Relaxed structures: InGaAsSb

Biaxial strain was applied to InGaAsSb in the (010) plane. Positive strain is tensile. Indices refer to the conventional cell of the ordered crystal (Pm). The atoms and the rest of the lattice relaxed, so that the only stress is the imposed one.

InGaAsSb (Pm), relaxed in PBEsol (VASP):
{"group": "Pm", "cell": {"a": 7.473, "b": 4.316, "c": 10.572, "beta": 90.01}, "sites": [["As", "1a", 0.3193, 0, 0.0795], ["As", "1b", 0.1741, 0.5, 0.4271], ["As", "1b", 0.4949, 0.5, 0.7435], ["Ga", "1a", 0.0139, 0, 0.9947], ["Ga", "1a", 0.6537, 0, 0.6791], ["Ga", "1b", 0.1797, 0.5, 0.6609], ["In", "1a", 0.3197, 0, 0.3294], ["In", "1b", 0.4849, 0.5, 0.9939], ["In", "1b", 0.8493, 0.5, 0.3405], ["Sb", "1a", 0.0045, 0, 0.7448], ["Sb", "1a", 0.6611, 0, 0.4309], ["Sb", "1b", 0.8448, 0.5, 0.0758]]}

InGaAsSb (Pm), -1.5% biaxial strain in the (010) plane, relaxed in PBEsol (VASP):
{"group": "Pm", "cell": {"a": 7.361, "b": 4.366, "c": 10.413, "beta": 90.01}, "sites": [["As", "1a", 0.3209, 0, 0.0786], ["As", "1b", 0.1765, 0.5, 0.4263], ["As", "1b", 0.4961, 0.5, 0.743], ["Ga", "1a", 0.0124, 0, 0.9949], ["Ga", "1a", 0.6522, 0, 0.6806], ["Ga", "1b", 0.1787, 0.5, 0.6615], ["In", "1a", 0.3177, 0, 0.3297], ["In", "1b", 0.4836, 0.5, 0.9949], ["In", "1b", 0.8473, 0.5, 0.3416], ["Sb", "1a", 0.0054, 0, 0.7434], ["Sb", "1a", 0.6626, 0, 0.4306], ["Sb", "1b", 0.8465, 0.5, 0.075]]}

InGaAsSb (Pm), -3% biaxial strain in the (010) plane, relaxed in PBEsol (VASP):
{"group": "Pm", "cell": {"a": 7.249, "b": 4.421, "c": 10.255, "beta": 90.01}, "sites": [["As", "1a", 0.324, 0, 0.0778], ["As", "1b", 0.1773, 0.5, 0.4251], ["As", "1b", 0.4979, 0.5, 0.742], ["Ga", "1a", 0.0122, 0, 0.9951], ["Ga", "1a", 0.6504, 0, 0.6832], ["Ga", "1b", 0.1777, 0.5, 0.662], ["In", "1a", 0.3145, 0, 0.3305], ["In", "1b", 0.4828, 0.5, 0.9959], ["In", "1b", 0.8435, 0.5, 0.3423], ["Sb", "1a", 0.007, 0, 0.7416], ["Sb", "1a", 0.6632, 0, 0.4308], ["Sb", "1b", 0.8494, 0.5, 0.0736]]}

InGaAsSb (Pm), -4.5% biaxial strain in the (010) plane, relaxed in PBEsol (VASP):
{"group": "Pm", "cell": {"a": 7.137, "b": 4.481, "c": 10.096, "beta": 90.01}, "sites": [["As", "1a", 0.3286, 0, 0.0768], ["As", "1b", 0.1766, 0.5, 0.4234], ["As", "1b", 0.5008, 0.5, 0.7413], ["Ga", "1a", 0.013, 0, 0.9954], ["Ga", "1a", 0.6492, 0, 0.6859], ["Ga", "1b", 0.1774, 0.5, 0.6622], ["In", "1a", 0.3086, 0, 0.3311], ["In", "1b", 0.4831, 0.5, 0.9973], ["In", "1b", 0.8373, 0.5, 0.3436], ["Sb", "1a", 0.0099, 0, 0.7397], ["Sb", "1a", 0.6614, 0, 0.4309], ["Sb", "1b", 0.8541, 0.5, 0.0724]]}

InGaAsSb (Pm), -4.5% biaxial strain in the (010) plane, other dimensions held, relaxed in PBEsol (VASP):
{"group": "Pm", "cell": {"a": 7.137, "b": 4.316, "c": 10.096, "beta": 90.01}, "sites": [["As", "1a", 0.3237, 0, 0.0767], ["As", "1b", 0.1783, 0.5, 0.426], ["As", "1b", 0.4986, 0.5, 0.7425], ["Ga", "1a", 0.0118, 0, 0.9937], ["Ga", "1a", 0.6496, 0, 0.6842], ["Ga", "1b", 0.1786, 0.5, 0.6626], ["In", "1a", 0.3133, 0, 0.3286], ["In", "1b", 0.4846, 0.5, 0.9964], ["In", "1b", 0.8442, 0.5, 0.343], ["Sb", "1a", 0.0061, 0, 0.7404], ["Sb", "1a", 0.6609, 0, 0.4316], ["Sb", "1b", 0.8503, 0.5, 0.0743]]}
